Relaxed structures: C5H4N2O2

In C5H4N2O2, every O atom was replaced by S or Se. Each began in the structure of C5H4N2O2, and the atoms and the lattice relaxed within its symmetry.

C5H4N2O2 (P21/m), relaxed in r2SCAN+D3(BJ):
{"group": "P2_1/m", "cell": {"a": 5.934, "b": 6.028, "c": 7.423, "beta": 111.38}, "sites": [["C", "2e", 0.0848, 0.25, 0.8328], ["C", "2e", 0.1627, 0.75, 0.4821], ["C", "2e", 0.1982, 0.75, 0.6932], ["C", "2e", 0.3222, 0.75, 0.2336], ["C", "2e", 0.3649, 0.75, 0.4298], ["H", "2e", 0.0416, 0.75, 0.8781], ["H", "2e", 0.2655, 0.25, 0.9423], ["H", "2e", 0.4533, 0.25, 0.4636], ["H", "2e", 0.4676, 0.75, 0.1789], ["N", "2e", 0.0629, 0.25, 0.6485], ["N", "2e", 0.0974, 0.75, 0.1024], ["O", "2e", 0.0026, 0.25, 0.2713], ["O", "2e", 0.4013, 0.75, 0.8168]]}

C5H4N2O2 (P21/m), relaxed in rVV10:
{"group": "P2_1/m", "cell": {"a": 5.93, "b": 6.054, "c": 7.498, "beta": 111.78}, "sites": [["C", "2e", 0.0841, 0.25, 0.8331], ["C", "2e", 0.1671, 0.75, 0.4824], ["C", "2e", 0.2034, 0.75, 0.6928], ["C", "2e", 0.3273, 0.75, 0.235], ["C", "2e", 0.3707, 0.75, 0.4308], ["H", "2e", 0.0443, 0.75, 0.8773], ["H", "2e", 0.2667, 0.25, 0.9431], ["H", "2e", 0.4452, 0.25, 0.4624], ["H", "2e", 0.4743, 0.75, 0.1816], ["N", "2e", 0.0614, 0.25, 0.649], ["N", "2e", 0.0998, 0.75, 0.1027], ["O", "2e", 0.0004, 0.25, 0.2723], ["O", "2e", 0.4095, 0.75, 0.8175]]}

C5H4N2S2 (P21/m), unstable to distortion according to a learned potential, relaxed in r2SCAN+D3(BJ):
{"group": "P2_1/m", "cell": {"a": 6.311, "b": 6.419, "c": 7.946, "beta": 107.09}, "sites": [["C", "2e", 0.0202, 0.25, 0.766], ["C", "2e", 0.1902, 0.75, 0.5204], ["C", "2e", 0.2003, 0.75, 0.7116], ["C", "2e", 0.3621, 0.75, 0.2904], ["C", "2e", 0.3834, 0.75, 0.4677], ["H", "2e", 0.1303, 0.75, 0.0387], ["H", "2e", 0.1789, 0.25, 0.8671], ["H", "2e", 0.4536, 0.25, 0.4374], ["H", "2e", 0.4991, 0.75, 0.235], ["N", "2e", 0.0114, 0.25, 0.5993], ["N", "2e", 0.1588, 0.75, 0.1763], ["S", "2e", 0.0417, 0.25, 0.2385], ["S", "2e", 0.4517, 0.75, 0.861]]}

C5H4N2S2 (P21/m), unstable to distortion according to a learned potential, relaxed in rVV10:
{"group": "P2_1/m", "cell": {"a": 6.298, "b": 6.382, "c": 8.031, "beta": 107.56}, "sites": [["C", "2e", 0.0091, 0.25, 0.7559], ["C", "2e", 0.2081, 0.75, 0.5302], ["C", "2e", 0.2211, 0.75, 0.7204], ["C", "2e", 0.3774, 0.75, 0.299], ["C", "2e", 0.4016, 0.75, 0.4762], ["H", "2e", 0.1401, 0.75, 0.0477], ["H", "2e", 0.1708, 0.25, 0.8562], ["H", "2e", 0.4322, 0.25, 0.4299], ["H", "2e", 0.4856, 0.25, 0.7569], ["N", "2e", 0.0025, 0.75, 0.411], ["N", "2e", 0.1704, 0.75, 0.1853], ["S", "2e", 0.023, 0.25, 0.2293], ["S", "2e", 0.4768, 0.75, 0.8702]]}

C5H4N2S2 (P21/m), unstable to distortion according to a learned potential, relaxed in r2SCAN+D3(BJ)-ATM:
{"group": "P2_1/m", "cell": {"a": 6.336, "b": 6.455, "c": 7.952, "beta": 107.13}, "sites": [["C", "2e", 0.0205, 0.25, 0.7662], ["C", "2e", 0.1893, 0.75, 0.5201], ["C", "2e", 0.1995, 0.75, 0.7113], ["C", "2e", 0.3605, 0.75, 0.2903], ["C", "2e", 0.3818, 0.75, 0.4676], ["H", "2e", 0.1295, 0.75, 0.0387], ["H", "2e", 0.1786, 0.25, 0.8673], ["H", "2e", 0.4558, 0.25, 0.4375], ["H", "2e", 0.4969, 0.75, 0.2349], ["N", "2e", 0.0116, 0.25, 0.5996], ["N", "2e", 0.1578, 0.75, 0.1761], ["S", "2e", 0.0417, 0.25, 0.239], ["S", "2e", 0.45, 0.75, 0.8606]]}

C5H4N2Se2 (P21/m), relaxed in rVV10:
{"group": "P2_1/m", "cell": {"a": 6.689, "b": 5.772, "c": 8.316, "beta": 103.25}, "sites": [["C", "2e", 0.0393, 0.75, 0.413], ["C", "2e", 0.2276, 0.75, 0.6846], ["C", "2e", 0.2302, 0.75, 0.8552], ["C", "2e", 0.3994, 0.75, 0.4577], ["C", "2e", 0.4128, 0.75, 0.6241], ["H", "2e", 0.1058, 0.25, 0.6797], ["H", "2e", 0.195, 0.75, 0.2243], ["H", "2e", 0.4368, 0.25, 0.2908], ["H", "2e", 0.469, 0.25, 0.5984], ["N", "2e", 0.0396, 0.75, 0.5699], ["N", "2e", 0.2108, 0.75, 0.3512], ["Se", "2e", 0.0111, 0.25, 0.0651], ["Se", "2e", 0.4882, 0.75, 0.0127]]}

C5H4N2Se2 (P21/m), relaxed in r2SCAN+D3(BJ)-ATM:
{"group": "P2_1/m", "cell": {"a": 6.844, "b": 5.641, "c": 8.208, "beta": 102.44}, "sites": [["C", "2e", 0.0574, 0.75, 0.4177], ["C", "2e", 0.2332, 0.75, 0.8622], ["C", "2e", 0.2341, 0.75, 0.6903], ["C", "2e", 0.4053, 0.75, 0.4633], ["C", "2e", 0.4153, 0.75, 0.6303], ["H", "2e", 0.0816, 0.25, 0.6755], ["H", "2e", 0.2129, 0.75, 0.2296], ["H", "2e", 0.4406, 0.25, 0.2837], ["H", "2e", 0.4659, 0.25, 0.5929], ["N", "2e", 0.0549, 0.75, 0.575], ["N", "2e", 0.2248, 0.75, 0.3564], ["Se", "2e", 0.0028, 0.25, 0.0615], ["Se", "2e", 0.4808, 0.75, 0.017]]}
